Ta3Nb3As2P4 (Cm)

The starting structure is that of NbP (I4_1md), with 1/2 of the Nb replaced by Ta and 1/3 of the P replaced by As in one ordered arrangement.

How was it computed?
VASP relaxed the cell in PBE, with PBE PAW potentials (P, As, Nb_sv, Ta_pv), a 450 eV cutoff, Gaussian smearing of 0.1 eV. A copy was also relaxed with the machine-learned potential PET-OMat-S.

Computing times, on virtual CPUs of a shared server
Method | k-points | One run
PBE (VASP) | 9×9×3 | 3.7 min on 4 CPUs
PET-OMat-S | n/a | under 1 s on 1 CPU
One run is the wall time to compute the 12-atom cell from scratch, at fixed geometry with those k-points, plus any analysis of its bands, orbitals and charges, which differs between methods.

The density of states is a broadened average over interpolated bands, and can be 20% or more from the value at the Fermi level itself. The formation energy's elemental references include orthorhombic P.

Where are the atoms?
The crystal is monoclinic (Cm). Its primitive cell in POSCAR format:
Ta3Nb3As2P4
1.0
0 -3.3632 0
-6.011 1.6816 0.0191
2.8607 0 -9.7989
P As Nb Ta
4 2 3 3
Direct
0.9157 0.8315 0.9732
0.6653 0.3306 0.0552
0.9192 0.8384 0.6409
0.9177 0.8355 0.3035
0.6673 0.3345 0.7235
0.669 0.338 0.3881
0.2556 0.5113 0.5858
0.498 0.996 0.1634
0.2525 0.5049 0.2439
0.4973 0.9946 0.8364
0.251 0.5019 0.9236
0.4956 0.9912 0.4973

What does the calculation predict?
Method | Formation energy (eV/atom) | Bulk modulus (GPa) | Density of states within 0.4 eV of E_F (states/eV per atom)
PBE | −0.860 | n/a | 0.24
PET-OMat-S | −0.830 | 187 | n/a

What is known of its stability?
At 0 K, PET-OMat-S finds no imaginary vibration in a supercell of 24 atoms.